Computed properties of CsK2Rb2F5 (C2/m)

This crystal was modelled from CsRb4F5 (C2/m) by replacing 50% of the Rb by K in an ordered pattern.

Method
Our DFT code relaxed the cell in r2SCAN, with our DFT code's soft PAW datasets, plane waves to 500 eV, Gaussian smearing of 0.02 eV. That geometry also served for the hybrid HSE06 (our DFT code) and the hybrid r2SCAN50+SOC (our DFT code). A copy was also relaxed with PBEsol (our DFT code).

Computing times, on virtual CPUs of a shared AMD EPYC server
Method | k-points | One run
r2SCAN (our DFT code) | 7×7×7 | 94 s on 1 CPU
PBEsol (our DFT code) | 7×7×7 | 67 s on 1 CPU
HLE17 (VASP) | 7×7×7 | not given
r2SCAN+D3(BJ) (our DFT code) | 7×7×7 | 68 s on 1 CPU
HSE06 (our DFT code) | 4×4×4 | 44 s on 2 CPUs
r2SCAN50+SOC (our DFT code) | 4×4×4 | 4.1 min on 8 CPUs
One run is the wall time to compute the 10-atom cell from scratch, at fixed geometry with those k-points, plus any analysis of its bands, orbitals and charges, which differs between methods.

r2SCAN50 is a global hybrid on r2SCAN. r2SCAN50 typically makes a semiconductor's gap 2.2 eV too wide.

Structure
{"space_group": "C2/m (No. 12)", "abc_angstrom": [13.175, 3.935, 9.678], "angles": [90, 119.4, 90], "sites": [["F", "2c", 0, 0, 0.5], ["F", "4i", 0.2099, 0, 0.3041], ["F", "4i", 0.3848, 0, 0.1042], ["K", "4i", 0.2002, 0, 0.7991], ["Rb", "4i", 0.5983, 0, 0.4001], ["Cs", "2a", 0, 0, 0]]}

Cs has 6 F at 2.88 to 2.95 Å; Rb has 6 F at 2.73 to 2.87 Å; K has 6 F at 2.65 to 2.80 Å.

Stability
At 0 K, r2SCAN finds no imaginary vibration at the zone centre.

Properties
Band gap (eV): r2SCAN gives 6.42, HSE06 gives 7.66, PBEsol gives 5.66, r2SCAN50+SOC gives 11.21
Formation energy (eV/atom): r2SCAN gives −2.878, PBEsol gives −2.673
Volume per atom (Å³): r2SCAN gives 21.85, PBEsol gives 21.56
Mean static permittivity: r2SCAN gives 6.7, PBEsol gives 7.8
Harmonic-mean electron mass (m_e): r2SCAN gives 0.484
Mean electronic permittivity: r2SCAN gives 2.07, PBEsol gives 2.17

In r2SCAN the gap is indirect; the valence edge is mainly F p.